Relaxed structures: NbWC2

In NbWC2, one C atom in 16 (next to 3 Nb and 3 W) was replaced by P or Se. All runs used one cell of 32 atoms, in which the atoms and the lattice relaxed.

P substituting for C (next to 3 Nb and 3 W) in NbWC2 (P-6m2), 1 in 16, relaxed in r2SCAN (VASP):
{"group": "P3m1", "cell": {"a": 6.288, "c": 10.615}, "sites": [["C", "1a", 0, 0, 0.2486], ["C", "1b", "1/3", "2/3", 0.003], ["C", "1c", "2/3", "1/3", 0.4796], ["C", "3d", 0.0007, 0.5004, 0.748], ["C", "3d", 0.1685, 0.3369, 0.4985], ["C", "3d", 0.3342, 0.1671, 0.0026], ["C", "3d", 0.5008, 0.0016, 0.258], ["Nb", "1c", "2/3", "1/3", 0.1445], ["Nb", "1c", "2/3", "1/3", 0.8738], ["Nb", "3d", 0.166, 0.332, 0.1393], ["Nb", "3d", 0.173, 0.346, 0.8729], ["P", "1a", 0, 0, 0.7244], ["W", "1b", "1/3", "2/3", 0.3628], ["W", "1b", "1/3", "2/3", 0.6295], ["W", "3d", 0.3148, 0.1574, 0.3672], ["W", "3d", 0.3853, 0.1927, 0.6247]]}

P substituting for C (next to 3 Nb and 3 W) in NbWC2 (P-6m2), 1 in 16, relaxed in PBEsol (GPAW):
{"group": "P3m1", "cell": {"a": 6.223, "c": 10.596}, "sites": [["C", "1a", 0, 0, 0.2499], ["C", "1b", "1/3", "2/3", 0.0045], ["C", "1c", "2/3", "1/3", 0.4798], ["C", "3d", 0.0003, 0.5002, 0.7479], ["C", "3d", 0.168, 0.336, 0.4992], ["C", "3d", 0.3342, 0.1671, 0.0032], ["C", "3d", 0.5005, 0.001, 0.2572], ["Nb", "1c", "2/3", "1/3", 0.1424], ["Nb", "1c", "2/3", "1/3", 0.8712], ["Nb", "3d", 0.166, 0.3321, 0.1396], ["Nb", "3d", 0.1733, 0.3467, 0.8738], ["P", "1a", 0, 0, 0.7276], ["W", "1b", "1/3", "2/3", 0.3644], ["W", "1b", "1/3", "2/3", 0.6307], ["W", "3d", 0.3196, 0.1598, 0.3657], ["W", "3d", 0.3816, 0.1908, 0.6233]]}

Se substituting for C (next to 3 Nb and 3 W) in NbWC2 (P-6m2), 1 in 16, relaxed in r2SCAN (VASP):
{"group": "P3m1", "cell": {"a": 6.275, "c": 10.782}, "sites": [["C", "1a", 0, 0, 0.2455], ["C", "1b", "1/3", "2/3", 0.0139], ["C", "1c", "2/3", "1/3", 0.4741], ["C", "3d", 0.1686, 0.3373, 0.4974], ["C", "3d", 0.336, 0.168, 0.0046], ["C", "3d", 0.5006, 0.0012, 0.7451], ["C", "3d", 0.5012, 0.0024, 0.2583], ["Nb", "1c", "2/3", "1/3", 0.143], ["Nb", "1c", "2/3", "1/3", 0.8717], ["Nb", "3d", 0.1663, 0.3326, 0.1407], ["Nb", "3d", 0.1827, 0.3655, 0.8816], ["Se", "1a", 0, 0, 0.732], ["W", "1b", "1/3", "2/3", 0.3629], ["W", "1b", "1/3", "2/3", 0.6295], ["W", "3d", 0.3107, 0.1553, 0.365], ["W", "3d", 0.3916, 0.1958, 0.6164]]}

Se substituting for C (next to 3 Nb and 3 W) in NbWC2 (P-6m2), 1 in 16, relaxed in PBEsol (GPAW):
{"group": "P3m1", "cell": {"a": 6.214, "c": 10.739}, "sites": [["C", "1a", 0, 0, 0.2469], ["C", "1b", "1/3", "2/3", 0.0126], ["C", "1c", "2/3", "1/3", 0.4748], ["C", "3d", 0.1682, 0.3364, 0.498], ["C", "3d", 0.335, 0.1675, 0.0051], ["C", "3d", 0.5005, 0.0011, 0.7459], ["C", "3d", 0.5011, 0.0022, 0.2577], ["Nb", "1c", "2/3", "1/3", 0.1418], ["Nb", "1c", "2/3", "1/3", 0.8702], ["Nb", "3d", 0.1665, 0.3329, 0.1411], ["Nb", "3d", 0.1807, 0.3615, 0.8813], ["Se", "1a", 0, 0, 0.7325], ["W", "1b", "1/3", "2/3", 0.3641], ["W", "1b", "1/3", "2/3", 0.6305], ["W", "3d", 0.3151, 0.1576, 0.3639], ["W", "3d", 0.3883, 0.1941, 0.6159]]}
